Relaxed structures: AuSn3Sb

Films of AuSn3Sb were cut with (001) or (100) faces. Each has the bulk's composition, and bare surfaces. Indices refer to the conventional cell of the ordered crystal (P21/c). The in-plane lattice was held at the bulk's, and all atoms relaxed.

The (001) surface of AuSn3Sb (P21/c), 12.0 Å film, relaxed in PBEsol:
20
Lattice="10.0393 0 0 0 4.4704 0 0 0 23.4599" pbc="T T F"
Sn 9.065 2.988 5.981
Sn 2.997 1.869 7.258
Sn 6.526 2.979 7.469
Sb 0.207 0.751 7.571
Au 5.26 0.702 8.372
Au 9.012 2.97 8.962
Sb 2.867 4.003 9.302
Sn 7.581 0.764 9.895
Sn 4.609 2.164 10.72
Sn 0.38 3.162 11.345
Sn 2.19 0.927 12.115
Sn 8 4.399 12.74
Sn 5.028 2.999 13.565
Sb 9.743 1.768 14.158
Au 3.597 0.735 14.498
Au 7.349 2.937 15.088
Sb 2.363 2.986 15.889
Sn 6.083 0.743 15.991
Sn 9.612 4.104 16.202
Sn 3.544 0.753 17.479

The (100) surface of AuSn3Sb (P21/c), 9.6 Å film, relaxed in PBEsol:
20
Lattice="4.4704 0 0 0 12.2038 0 0 0 21.6361" pbc="T T F"
Sb 2.176 5.23 7.221
Sb 0.059 11.332 7.221
Sn 4.304 3.138 7.48
Sn 2.401 9.24 7.48
Sn 2.327 0.777 8.489
Sn 4.378 6.879 8.489
Au 1.898 3.566 9.444
Au 0.337 9.668 9.444
Sn 4.212 2.204 10.608
Sn 2.493 8.306 10.608
Sn 0.258 5.361 11.028
Sn 1.977 11.463 11.028
Au 2.572 3.999 12.192
Au 4.133 10.101 12.192
Sn 0.092 0.687 13.147
Sn 2.143 6.788 13.147
Sn 0.166 4.427 14.157
Sn 2.069 10.529 14.157
Sb 2.294 2.335 14.415
Sb 4.411 8.437 14.415
